Trigonal In2GeSTe2 from first principles

The starting structure is that of InTe (Fm-3m), with 1/3 of the Te replaced by S and 1/3 of the In replaced by Ge in one ordered arrangement.

The geometry is from PBEsol (420 eV cutoff) under symmetry constraints. Values from the machine-learned potential PET-OMAD-S and r2SCAN follow a separate relaxation.

Computing times, on virtual CPUs of a shared AMD EPYC server
Method | k-points | One run
PBEsol | 11×11×4 | 50 s on 1 CPU
r2SCAN | 11×11×4 | 54 s on 1 CPU
HSE06 | 10×10×4 | 1.7 min on 8 CPUs
PET-OMAD-S | n/a | under 1 s on 1 CPU
One run is the wall time to compute the 6-atom cell from scratch, at fixed geometry with those k-points, plus any analysis of its bands, orbitals and charges, which differs between methods.

The formation energy's elemental references include the S8 molecule. The density of states is a broadened average over interpolated bands, and can be 20% or more from the value at the Fermi level itself.

Property | PBEsol | PET-OMAD-S | r2SCAN
Formation energy (eV/atom) | −0.237 | −0.262 | −0.274
Volume per atom (Å³) | 25.57 | 25.42 | 27.28
Bulk modulus (GPa) | 51 | 52 | 30
Density of states at E_F (states/eV per atom) | 0.44 | n/a | 0.27
Shear modulus (GPa) | 15 | 18 | 14
Debye temperature from elasticity (K) | 175 | 193 | 167
Highest phonon at Γ (cm⁻¹) | 174 | 175 | 198

It has no band gap in PBEsol. It has none in HSE06 either.

At 0 K, PBEsol finds no imaginary vibration at the zone centre.

data_In2GeSTe2
_symmetry_space_group_name_H-M 'P3m1'
_symmetry_Int_Tables_number 156
_cell_length_a 4.146
_cell_length_b 4.146
_cell_length_c 10.308
_cell_angle_alpha 90
_cell_angle_beta 90
_cell_angle_gamma 120
loop_
_atom_site_label
_atom_site_fract_x
_atom_site_fract_y
_atom_site_fract_z
S1 0.6667 0.3333 0.1646
Ge1 0 0 0.0197
In1 0.6667 0.3333 0.6659
In2 0.3333 0.6667 0.3002
Te1 0.3333 0.6667 0.8636
Te2 0 0 0.4861